Computed properties of MgGe2Sn3O6 (P4mm)

MgGe2Sn3O6 was modelled from MgCd2Sn3O6 (P4mm; itself made from SnO by substitution) by replacing Cd by Ge.

The geometry is from rev-vdW-DF2 (VASP, 520 eV cutoff) under symmetry constraints. Single-point runs followed with r2SCAN (VASP).

Computing times, on virtual CPUs of a shared server
Method | k-points | One run
rev-vdW-DF2 (VASP) | 7×7×3 | 3.4 min on 2 CPUs
r2SCAN (VASP) | 7×7×3 | 9.3 min on 2 CPUs
One run is the wall time to compute the 12-atom cell from scratch, at fixed geometry with those k-points, plus any analysis of its bands, orbitals and charges, which differs between methods.

A machine-learned potential finds that this structure, once disturbed, distorts and gains at least 45 meV per atom. In rev-vdW-DF2, the valence edge lies off the points of symmetry and was only roughly located, which at times puts the hole mass 10% or more off.

The crystal is tetragonal (P4mm). Its primitive cell in fractional coordinates:
a, b, c = 3.791, 3.791, 13.985 Å; α, β, γ = 90°, 90°, 90°
O 0.5 0 0.0054
O 0 0.5 0.0054
O 0.5 0 0.3302
O 0 0.5 0.3302
O 0.5 0 0.6554
O 0 0.5 0.6554
Mg 0.5 0.5 0.9699
Ge 0.5 0.5 0.2586
Ge 0 0 0.3969
Sn 0 0 0.0865
Sn 0.5 0.5 0.5681
Sn 0 0 0.7381

Mg has 4 O at 1.96 Å; Sn has 4 O at 2.21 to 2.25 Å; Ge has 4 O at 2.11 to 2.14 Å.

Band gap (eV): rev-vdW-DF2 gives 1.37, r2SCAN gives 1.52
Formation energy (eV/atom): rev-vdW-DF2 gives −1.520
Volume per atom (Å³): rev-vdW-DF2 gives 16.75
Harmonic-mean electron mass (m_e): rev-vdW-DF2 gives 0.459
Harmonic-mean hole mass (m_e): rev-vdW-DF2 gives 1.40

In rev-vdW-DF2 the gap is indirect; the valence edge is mainly O p and Ge s; the conduction edge is mainly Sn p and Ge p.